Relaxed structures: AlAs

Biaxial strain was applied to AlAs in the (111) plane. Positive strain is tensile. The atoms and the rest of the lattice relaxed, so that the only stress is the imposed one.

AlAs (F-43m), relaxed in PBEsol+D4:
{"group": "F-43m", "cell": {"a": 5.642}, "sites": [["Al", "4a", 0, 0, 0], ["As", "4c", 0.25, 0.25, 0.25]]}

AlAs (F-43m), relaxed in r2SCAN+D4:
{"group": "F-43m", "cell": {"a": 5.66}, "sites": [["Al", "4a", 0, 0, 0], ["As", "4c", 0.25, 0.25, 0.25]]}

AlAs (F-43m), -2% biaxial strain in the (111) plane, relaxed in r2SCAN:
{"group": "R3m", "cell": {"a": 3.935, "c": 9.933}, "sites": [["Al", "3a", 0, 0, 0.0015], ["As", "3a", 0, 0, 0.2485]]}

AlAs (F-43m), -2% biaxial strain in the (111) plane, relaxed in PBEsol+D4:
{"group": "R3m", "cell": {"a": 3.91, "c": 9.885}, "sites": [["Al", "3a", 0, 0, 0.0017], ["As", "3a", 0, 0, 0.2483]]}

AlAs (F-43m), -2% biaxial strain in the (111) plane, relaxed in r2SCAN+D4:
{"group": "R3m", "cell": {"a": 3.922, "c": 9.903}, "sites": [["Al", "3a", 0, 0, 0.9985], ["As", "3a", 0, 0, 0.7515]]}

AlAs (F-43m), -1% biaxial strain in the (111) plane, relaxed in PBEsol+D4:
{"group": "R3m", "cell": {"a": 3.95, "c": 9.828}, "sites": [["Al", "3a", 0, 0, 0.0008], ["As", "3a", 0, 0, 0.2492]]}

AlAs (F-43m), -1% biaxial strain in the (111) plane, relaxed in r2SCAN+D4:
{"group": "R3m", "cell": {"a": 3.962, "c": 9.852}, "sites": [["Al", "3a", 0, 0, 0.9993], ["As", "3a", 0, 0, 0.7507]]}

AlAs (F-43m), +1% biaxial strain in the (111) plane, relaxed in PBEsol+D4:
{"group": "R3m", "cell": {"a": 4.029, "c": 9.719}, "sites": [["Al", "3a", 0, 0, 0.9992], ["As", "3a", 0, 0, 0.2508]]}

AlAs (F-43m), +1% biaxial strain in the (111) plane, relaxed in r2SCAN+D4:
{"group": "R3m", "cell": {"a": 4.042, "c": 9.755}, "sites": [["Al", "3a", 0, 0, 0.9993], ["As", "3a", 0, 0, 0.2507]]}

AlAs (F-43m), +2% biaxial strain in the (111) plane, relaxed in r2SCAN:
{"group": "R3m", "cell": {"a": 4.095, "c": 9.743}, "sites": [["Al", "3a", 0, 0, 0.9987], ["As", "3a", 0, 0, 0.2513]]}

AlAs (F-43m), +2% biaxial strain in the (111) plane, relaxed in PBEsol+D4:
{"group": "R3m", "cell": {"a": 4.069, "c": 9.667}, "sites": [["Al", "3a", 0, 0, 0.0016], ["As", "3a", 0, 0, 0.7484]]}

AlAs (F-43m), +2% biaxial strain in the (111) plane, relaxed in r2SCAN+D4:
{"group": "R3m", "cell": {"a": 4.082, "c": 9.709}, "sites": [["Al", "3a", 0, 0, 0.9986], ["As", "3a", 0, 0, 0.2514]]}

AlAs (F-43m), +2% biaxial strain in the (111) plane, other dimensions held, relaxed in r2SCAN:
{"group": "R3m", "cell": {"a": 4.095, "c": 9.835}, "sites": [["Al", "3a", 0, 0, 0.9991], ["As", "3a", 0, 0, 0.2509]]}

AlAs (F-43m), +2% biaxial strain in the (111) plane, other dimensions held, relaxed in PBEsol+D4:
{"group": "R3m", "cell": {"a": 4.069, "c": 9.772}, "sites": [["Al", "3a", 0, 0, 0.001], ["As", "3a", 0, 0, 0.749]]}

AlAs (F-43m), +2% biaxial strain in the (111) plane, other dimensions held, relaxed in r2SCAN+D4:
{"group": "R3m", "cell": {"a": 4.082, "c": 9.803}, "sites": [["Al", "3a", 0, 0, 0.9991], ["As", "3a", 0, 0, 0.2509]]}
